Orthorhombic Tl2Ga2SeTeS2 from first principles

Tl2Ga2SeTeS2 was modelled from In2Ga2SeTe3 (Fmm2; itself made from InGaTe2 by substitution) by replacing In by Tl, then rearranging the Se and Te atoms into a pattern of space group Pma2, then replacing 66.7% of the Te by S in an ordered pattern.

Method
Structure relaxed by PBEsol in the program GPAW. Also run on that structure: the hybrid HSE06 (VASP). Relaxed separately: the machine-learned potential PET-OMAD-S.

Computing times, on virtual CPUs of a shared server
Method | k-points | One run
PBEsol (GPAW) | 4×3×4 | 3.7 min on 4 CPUs
r2SCAN (VASP) | 4×3×4 | not given
HSE06 (VASP) | 2×2×2 | not given
PET-OMAD-S | n/a | under 1 s on 1 CPU
One run is the wall time to compute the 16-atom cell from scratch, at fixed geometry with those k-points, plus any analysis of its bands, orbitals and charges, which differs between methods.

A machine-learned potential finds that this structure, once disturbed, distorts and gains at least 14 meV per atom. Spin-orbit coupling is left out of the properties listed below, though the crystal holds Te and Tl. The formation energy's elemental references include the S8 molecule.

Properties
Band gap (eV): PBEsol gives 0.22, HSE06 gives 0.86
Formation energy (eV/atom): PBEsol gives −0.497, PET-OMAD-S gives −0.500
Volume per atom (Å³): PBEsol gives 25.33, PET-OMAD-S gives 25.46

The PBEsol gap is so narrow that the bands may be crossed or inverted. Local-orbital PBEsol in the program CP2K has no result, as it failed a test of convergence.

Stability
At 0 K, PET-OMAD-S finds a vibration that is very soft or unstable.

Structure
data_Tl2Ga2SeTeS2
_symmetry_space_group_name_H-M 'Pma2'
_symmetry_Int_Tables_number 28
_cell_length_a 6.353
_cell_length_b 7.987
_cell_length_c 7.987
_cell_angle_alpha 90
_cell_angle_beta 90
_cell_angle_gamma 90
loop_
_atom_site_label
_atom_site_fract_x
_atom_site_fract_y
_atom_site_fract_z
Ga1 0 0.5 0.9961
Ga2 0 0 0.4954
Se1 0.75 0.1645 0.6641
Te1 0.25 0.6845 0.1828
Tl1 0 0 0.9866
Tl2 0 0.5 0.5146
S1 0.25 0.1532 0.3473
S2 0.25 0.3509 0.8437